Crystal record: La3BiIn4O12 (Pm)

La3BiIn4O12 was modelled from LaMnO3 (Pnma) by replacing Mn by In, then replacing 25% of the La by Bi in an ordered pattern.

Method
The geometry is from r2SCAN (VASP, 520 eV cutoff) under symmetry constraints. Single-point runs followed with the hybrid HSE06@PBE (GPAW). Values from PBEsol (VASP) follow a separate relaxation.

Computing times, on virtual CPUs of a shared Intel Xeon server
Method | k-points | One run
r2SCAN (VASP) | 4×3×4 | not given
PBEsol (VASP) | 4×3×4 | not given
revTPSS (VASP) | 4×3×4 | not given
HSE06@PBE (GPAW) | 2×2×2 | 4.6 min on 8 CPUs
One run is the wall time to compute the 20-atom cell from scratch, at fixed geometry with those k-points, plus any analysis of its bands, orbitals and charges, which differs between methods.

Spin-orbit coupling is left out of the properties listed below, though the crystal holds Bi.

Structure
data_La3BiIn4O12
_symmetry_space_group_name_H-M 'Pm'
_symmetry_Int_Tables_number 6
_cell_length_a 5.701
_cell_length_b 8.241
_cell_length_c 5.981
_cell_angle_alpha 90
_cell_angle_beta 90.68
_cell_angle_gamma 90
loop_
_atom_site_label
_atom_site_fract_x
_atom_site_fract_y
_atom_site_fract_z
O1 0.6125 0 0.4586
O2 0.8706 0 0.9497
O3 0.3897 0.5 0.5474
O4 0.1172 0.5 0.0398
O5 0.3148 0.1849 0.8098
O6 0.1776 0.2009 0.3166
O7 0.6961 0.3125 0.1974
O8 0.8079 0.3088 0.6983
In1 0.5016 0.2487 0.4936
In2 0.0017 0.2502 0.0014
Bi1 0.492 0 0.0359
La1 0.0133 0 0.5499
La2 0.5204 0.5 0.9413
La3 0.9849 0.5 0.4432

Stability
At 0 K, the machine-learned potential SevenNet-0 finds it unstable, with imaginary vibration in a supercell of 80 atoms (down to 29i cm⁻¹).

Properties
Band gap (eV): r2SCAN gives 3.46, HSE06@PBE gives 4.13, PBEsol gives 2.87
Formation energy (eV/atom): r2SCAN gives −2.525, PBEsol gives −2.327
Volume per atom (Å³): r2SCAN gives 14.05, PBEsol gives 13.88
Harmonic-mean electron mass (m_e): r2SCAN gives 1.097, PBEsol gives 1.173

In r2SCAN the gap is indirect; the valence edge is mainly O p; the conduction edge is mainly In s and O p.